Relaxed structures: RuPt4

Biaxial strain was applied to RuPt4 in the (001) plane. Positive strain is tensile. The atoms and the rest of the lattice relaxed, so that the only stress is the imposed one.

RuPt4 (I4/mmm), -1.5% biaxial strain in the (001) plane, relaxed in PBE (VASP):
{"group": "I4/mmm", "cell": {"a": 2.726, "c": 20.22}, "sites": [["Pt", "4e", 0, 0, 0.1982], ["Pt", "4e", 0, 0, 0.4058], ["Ru", "2a", 0, 0, 0]]}

RuPt4 (I4/mmm), -0.75% biaxial strain in the (001) plane, relaxed in PBE (VASP):
{"group": "I4/mmm", "cell": {"a": 2.747, "c": 20.052}, "sites": [["Pt", "4e", 0, 0, 0.1982], ["Pt", "4e", 0, 0, 0.4057], ["Ru", "2a", 0, 0, 0]]}

RuPt4 (I4/mmm), +0.75% biaxial strain in the (001) plane, relaxed in PBE (VASP):
{"group": "I4/mmm", "cell": {"a": 2.788, "c": 19.713}, "sites": [["Pt", "4e", 0, 0, 0.1983], ["Pt", "4e", 0, 0, 0.4054], ["Ru", "2a", 0, 0, 0]]}

RuPt4 (I4/mmm), +1.5% biaxial strain in the (001) plane, relaxed in PBE (VASP):
{"group": "I4/mmm", "cell": {"a": 2.809, "c": 19.54}, "sites": [["Pt", "4e", 0, 0, 0.1984], ["Pt", "4e", 0, 0, 0.4053], ["Ru", "2a", 0, 0, 0]]}

RuPt4 (I4/mmm), +1.5% biaxial strain in the (001) plane, other dimensions held, relaxed in PBE (VASP):
{"group": "I4/mmm", "cell": {"a": 2.809, "c": 19.883}, "sites": [["Pt", "4e", 0, 0, 0.1983], ["Pt", "4e", 0, 0, 0.4057], ["Ru", "2a", 0, 0, 0]]}
